Relaxed structures: Sr3Ti2RuO9

In Sr3Ti2RuO9, a fraction x of the Ti atoms was replaced by Zr. Every composition used one cell of 15 atoms with 2 of these sites, and the atoms and the lattice relaxed.

Sr3Ti2RuO9 (P-3m1), spin-polarized, relaxed in optB88-vdW (SIESTA):
{"group": "P-3m1", "cell": {"a": 5.566, "c": 6.823}, "sites": [["O", "3f", 0, 0.5, 0.5], ["O", "6i", 0.1678, 0.3357, 0.8317], ["Ru", "1a", 0, 0, 0], ["Sr", "1b", 0, 0, 0.5], ["Sr", "2d", "1/3", "2/3", 0.1668], ["Ti", "2d", "1/3", "2/3", 0.6655]]}

Sr3ZrTiRuO9 (P3m1), spin-polarized, relaxed in r2SCAN (our DFT code):
{"group": "P3m1", "cell": {"a": 5.637, "c": 6.925}, "sites": [["O", "3d", 0.1627, 0.3255, 0.8411], ["O", "3d", 0.3356, 0.1678, 0.1681], ["O", "3d", 0.5049, 0.0097, 0.4925], ["Ru", "1a", 0, 0, 0.0063], ["Sr", "1a", 0, 0, 0.4887], ["Sr", "1b", "1/3", "2/3", 0.1662], ["Sr", "1c", "2/3", "1/3", 0.8402], ["Ti", "1c", "2/3", "1/3", 0.3279], ["Zr", "1b", "1/3", "2/3", 0.6656]]}

Sr3ZrTiRuO9 (P3m1), spin-polarized, relaxed in optB88-vdW (SIESTA):
{"group": "P3m1", "cell": {"a": 5.671, "c": 6.964}, "sites": [["O", "3d", 0.163, 0.326, 0.8404], ["O", "3d", 0.3363, 0.1681, 0.1685], ["O", "3d", 0.5049, 0.0098, 0.4926], ["Ru", "1a", 0, 0, 0.0067], ["Sr", "1a", 0, 0, 0.4911], ["Sr", "1b", "1/3", "2/3", 0.166], ["Sr", "1c", "2/3", "1/3", 0.839], ["Ti", "1c", "2/3", "1/3", 0.3278], ["Zr", "1b", "1/3", "2/3", 0.6651]]}

Sr3Zr2RuO9 (P-3m1), spin-polarized, unstable to distortion according to a learned potential, relaxed in r2SCAN (our DFT code):
{"group": "P-3m1", "cell": {"a": 5.752, "c": 7.054}, "sites": [["O", "3f", 0, 0.5, 0.5], ["O", "6i", 0.1626, 0.3252, 0.8398], ["Ru", "1a", 0, 0, 0], ["Sr", "1b", 0, 0, 0.5], ["Sr", "2d", "1/3", "2/3", 0.1627], ["Zr", "2d", "1/3", "2/3", 0.6729]]}
